Tetragonal ZnInAl from first principles

This crystal was built from ZnGaAl (P4mm; itself made from CuGa2 by substitution) by replacing Ga by In.

How was it computed?
We optimised the atoms and lattice with plane-wave PBEsol in VASP, keeping the symmetry. For comparison we relaxed it with LDA (GPAW).

Computing times, on virtual CPUs of a shared server
Method | k-points | One run
PBEsol (VASP) | 12×12×6 | not given
LDA (GPAW) | 12×12×6 | 74 s on 2 CPUs
r2SCAN (VASP) | 12×12×6 | not given
One run is the wall time to compute the 3-atom cell from scratch, at fixed geometry with those k-points, plus any analysis of its bands, orbitals and charges, which differs between methods.

A machine-learned potential finds that this structure, once disturbed, distorts and gains at least 25 meV per atom. The density of states is a broadened average over interpolated bands, and can be 20% or more from the value at the Fermi level itself. The Fermi velocity is from interpolated bands, which at times puts it 10 to 20% too low.

What does the calculation predict?
Property | PBEsol | LDA
Formation energy (eV/atom) | 0.141 | 0.126
Volume per atom (Å³) | 19.84 | 19.03
Density of states at E_F (states/eV per atom) | 0.36 | 0.35
Highest phonon at Γ (cm⁻¹) | 272 | n/a
Mean Fermi velocity (10⁵ m/s) | 9.8 | 9.8

It has no band gap in PBEsol. The machine-learned potential PET-MAD-S 1.6 has no result, as it relaxes the crystal to another structure.

What is known of its stability?
At 0 K, PBEsol finds almost no stiffness against one strain. In PBEsol it is unstable against its elements.

Where are the atoms?
{"space_group": "P4mm (No. 99)", "abc_angstrom": [3.111, 3.111, 6.151], "angles": [90, 90, 90], "sites": [["Al", "1b", 0.5, 0.5, 0.2673], ["Zn", "1a", 0, 0, 0.0228], ["In", "1b", 0.5, 0.5, 0.7099]]}